Orthorhombic Bi3InO4Se2 from first principles

The starting structure is that of Bi2O2Se (I4/mmm), with 1/4 of the Bi replaced by In in one ordered arrangement.

Method
Structure relaxed by PBEsol in the program VASP. Relaxed separately: the machine-learned potential MACE-MPA-0.

Computing times, on virtual CPUs of a shared server
Method | k-points | One run
PBEsol (VASP) | 6×6×6 | 3.3 min on 4 CPUs
MACE-MPA-0 | n/a | under 1 s on 1 CPU
One run is the wall time to compute the 10-atom cell from scratch, at fixed geometry with those k-points, plus any analysis of its bands, orbitals and charges, which differs between methods.

A machine-learned potential finds that this structure, once disturbed, distorts and gains at least 37 meV per atom. Spin-orbit coupling is left out of the properties listed below, though the crystal holds Bi.

Structure
The crystal is orthorhombic (Amm2). Its primitive cell in POSCAR format:
Bi3InO4Se2
1.0
5.3979 0 0
0 2.6996 6.0774
0 -2.6996 6.0774
O Se In Bi
4 2 1 3
Direct
0.7525 0.5001 0.0038
0.7525 0.0038 0.5001
0.2475 0.0038 0.5001
0.2475 0.5001 0.0038
0 0.9899 0.9899
0.5 0.4893 0.4893
0 0.3499 0.3499
0 0.65 0.65
0.5 0.152 0.152
0.5 0.8611 0.8611

In has 4 O at 2.24 and 4 Se at 3.19 Å.

Properties
Property | PBEsol | MACE-MPA-0
Band gap (eV) | 0.13 | n/a
Formation energy (eV/atom) | −1.042 | −1.080
Volume per atom (Å³) | 17.71 | 18.51

Stability
At 0 K, MACE-MPA-0 finds it unstable, with imaginary vibration at the zone centre (down to 73i cm⁻¹).